Relaxed structures: InSc2N3

Films of InSc2N3 with (11-20) faces were cut to different thicknesses. Each has the bulk's composition, and bare surfaces. Indices refer to the conventional cell of the ordered crystal (P3m1). On the cubic axes of the simpler crystal in which Sc and In aren't told apart, (11-20) is of the type {110}. The in-plane lattice was held at the bulk's, and all atoms relaxed.

The (11-20) surface of InSc2N3 (P3m1), 3.4 Å film, relaxed in LDA (Quantum ESPRESSO):
12
Lattice="8.3231 0 0 0 5.9512 0 0 0 14.7182" pbc="T T F"
N 4.717 4.954 6.435
Sc 0.089 2.932 6.535
Sc 2.742 4.983 6.556
N 2.039 3.144 6.697
N 7.647 1.122 6.775
In 5.654 0.718 6.949
In 5.654 3.693 7.769
N 7.647 4.097 7.943
N 2.039 0.169 8.021
Sc 2.742 2.008 8.162
Sc 0.089 5.908 8.183
N 4.717 1.979 8.283

The (11-20) surface of InSc2N3 (P3m1), 5.2 Å film, relaxed in LDA (Quantum ESPRESSO):
18
Lattice="8.3231 0 0 0 5.9512 0 0 0 16.4364" pbc="T T F"
N 4.744 4.907 6.465
Sc 2.76 4.982 6.545
N 7.745 1.052 6.588
Sc 8.309 2.979 6.554
In 5.723 0.738 6.674
N 1.939 3.179 6.655
N 2.159 0.056 8.218
N 4.787 1.927 8.218
Sc 2.707 2.079 8.218
In 5.49 3.904 8.218
N 7.639 3.982 8.218
Sc 0.091 5.941 8.218
In 5.723 0.738 9.763
N 7.745 1.052 9.849
N 1.939 3.179 9.781
Sc 8.309 2.979 9.883
Sc 2.76 4.982 9.892
N 4.744 4.907 9.971

The (11-20) surface of InSc2N3 (P3m1), 6.9 Å film, relaxed in LDA (Quantum ESPRESSO):
24
Lattice="8.3231 0 0 0 5.9512 0 0 0 18.1546" pbc="T T F"
Sc 0.004 2.968 6.539
N 4.722 4.946 6.469
N 7.742 1.055 6.63
Sc 2.736 4.967 6.554
In 5.716 0.763 6.736
N 1.957 3.147 6.687
In 5.527 3.932 8.146
N 2.115 0.03 8.205
Sc 2.736 2.024 8.201
N 4.8 1.959 8.208
N 7.673 3.974 8.182
Sc 0.048 5.943 8.25
Sc 0.048 2.968 9.904
N 2.115 3.005 9.949
N 4.8 4.934 9.946
In 5.527 0.956 10.009
N 7.673 0.998 9.973
Sc 2.736 5 9.953
In 5.716 3.739 11.418
N 1.957 0.171 11.468
N 7.742 4.031 11.525
Sc 2.736 1.992 11.6
Sc 0.004 5.943 11.616
N 4.722 1.971 11.686
